Relaxed structures: HfSnS2

One point defect at a time was put into HfSnS2: S vacancy; Sn vacancy; Hf vacancy. The perfect cell has 36 atoms. Its lattice was held, and the atoms relaxed.

HfSnS2 (R-3m), relaxed in PBEsol:
{"group": "R-3m", "cell": {"a": 3.475, "c": 26.064}, "sites": [["Hf", "3a", 0, 0, 0], ["S", "6c", 0, 0, 0.3921], ["Sn", "3b", 0, 0, 0.5]]}

A neutral S vacancy in HfSnS2 (R-3m), 36-atom cell, relaxed in PBEsol:
35
Lattice="-5.2131 1.0033 8.688 -5.2131 -1.0033 -8.688 5.2131 -9.0293 0" pbc="T T T"
Sn -0.045 -8.032 -4.308
Sn -1.722 -5.029 -4.319
Sn -6.959 -1.99 -4.336
Sn -3.475 -1.987 -4.337
S -3.475 -8.023 -1.609
S 0.012 -8.022 -1.535
S 3.464 -8.022 -1.535
S -5.245 -5.03 -1.515
S -1.706 -5.03 -1.515
S 1.738 -5.021 -1.525
S -6.949 -2.016 -1.531
S -3.475 -1.973 -1.513
S -0.002 -2.016 -1.531
Hf -5.199 -9.017 -0.028
Hf -1.752 -9.017 -0.028
Hf 1.738 -9.027 0.005
Hf -3.475 -6.046 -0.005
Hf 0.001 -6.023 0.003
Hf 3.475 -6.023 0.003
Hf -5.216 -3.008 0.017
Hf -1.735 -3.008 0.017
Hf 1.738 -3.013 0.002
S -5.246 -7.028 1.529
S -1.705 -7.028 1.529
S -6.966 -4.044 1.544
S -3.475 -4.026 1.537
S 0.015 -4.044 1.544
S -8.688 -1 1.52
S -5.208 -0.969 1.532
S -1.743 -0.969 1.532
Sn 1.738 -7.036 4.204
Sn -1.692 -7.029 4.38
Sn -3.475 -3.989 4.372
Sn -0.016 -4.025 4.369
Sn -5.205 -0.986 4.352

A neutral Sn vacancy in HfSnS2 (R-3m), 36-atom cell, relaxed in PBEsol:
{"group": "C2/m", "cell": {"a": 17.491, "b": 10.426, "c": 11.828, "beta": 130.68}, "sites": [["Hf", "2c", 0, 0, 0.5], ["Hf", "4h", 0, 0.333, 0.5], ["Hf", "4i", 0.1691, 0.5, 0.8344], ["Hf", "8j", 0.166, 0.1655, 0.8338], ["S", "4i", 0.0218, 0.5, 0.3686], ["S", "4i", 0.1434, 0, 0.9633], ["S", "4i", 0.1894, 0, 0.7022], ["S", "8j", 0.0235, 0.1669, 0.3698], ["S", "8j", 0.144, 0.3341, 0.9633], ["S", "8j", 0.1892, 0.3325, 0.702], ["Sn", "4g", 0, 0.3468, 0], ["Sn", "4i", 0.1662, 0.5, 0.3326], ["Sn", "8j", 0.1736, 0.1733, 0.3477]]}

A neutral Hf vacancy in HfSnS2 (R-3m), 36-atom cell, relaxed in PBEsol:
{"group": "C2/m", "cell": {"a": 17.491, "b": 10.426, "c": 11.828, "beta": 130.68}, "sites": [["Hf", "4g", 0, 0.3271, 0], ["Hf", "4i", 0.1644, 0.5, 0.3327], ["Hf", "8j", 0.1625, 0.163, 0.3249], ["S", "4i", 0.0224, 0.5, 0.8719], ["S", "4i", 0.1452, 0, 0.465], ["S", "4i", 0.1882, 0, 0.2011], ["S", "8j", 0.0228, 0.1649, 0.8711], ["S", "8j", 0.1462, 0.3313, 0.465], ["S", "8j", 0.189, 0.3343, 0.2035], ["Sn", "2c", 0, 0, 0.5], ["Sn", "4h", 0, 0.3278, 0.5], ["Sn", "4i", 0.1706, 0.5, 0.8236], ["Sn", "8j", 0.1561, 0.1789, 0.8321]]}
